Crystal record: Cd2SnSiAs2Sb2 (P1)

This crystal was built from CdSnAsSb (Cc) by replacing 50% of the Sn by Pb in an ordered pattern, then replacing Pb by Si.

VASP relaxed the cell in r2SCAN, with PBE PAW potentials (Si, As, Cd, Sn_d, Sb), a 500 eV cutoff, Gaussian smearing of 0.1 eV. That geometry also served for the hybrid HSE06 (VASP) and OFR2 (VASP). A copy was also relaxed with PBEsol (GPAW).

Computing times, on virtual CPUs of a shared Intel Xeon server
Method | k-points | One run
r2SCAN (VASP) | 7×7×6 | not given
PBEsol (GPAW) | 7×7×6 | 4.9 min on 8 CPUs
OFR2 (VASP) | 7×7×6 | not given
SCAN (VASP) | 7×7×6 | not given
HSE06 (VASP) | 6×6×6 | not given
One run is the wall time to compute the 8-atom cell from scratch, at fixed geometry with those k-points, plus any analysis of its bands, orbitals and charges, which differs between methods. HSE06 (VASP) takes its exact exchange from every second k-point along each axis.

Spin-orbit coupling is left out of the properties listed below, though the crystal holds Sb. OFR2 is an orbital-free form of r2SCAN, made for metals, which takes the density's Laplacian in place of the kinetic energy density. OFR2 typically makes a semiconductor's gap 1.0 eV too narrow.

The crystal is triclinic (P1). Its primitive cell in POSCAR format:
Cd2SnSiAs2Sb2
1.0
2.5266 -4.416 3.6209
2.5504 4.4209 3.6101
-7.3774 -0.0203 -0.072
As Cd Si Sn Sb
2 2 1 1 2
Direct
0.7517 0.5045 0.2664
0.5233 0.7346 0.7329
0.8607 0.1324 0.0004
0.1375 0.8632 0.4999
0.6378 0.4109 0.4999
0.4075 0.6342 0.9998
0.9873 0.2725 0.7364
0.2869 0.0404 0.2641

Cd has 2 As at 2.65 to 2.68 and 2 Sb at 2.80 to 2.85 Å; Si has 2 As at 2.38 and 2 Sb at 2.59 Å; Sn has 2 As at 2.64 to 2.65 and 2 Sb at 2.81 to 2.82 Å.

Property | r2SCAN | HSE06 | PBEsol | OFR2
Band gap (eV) | 0.27 | 0.57 | 0.00 | 0.05
Formation energy (eV/atom) | −0.104 | n/a | −0.015 | n/a
Volume per atom (Å³) | 29.26 | n/a | 28.57 | n/a

The r2SCAN gap is so narrow that the bands may be crossed or inverted. The machine-learned potential SevenNet-0 has no result, as it relaxes the parent to another structure.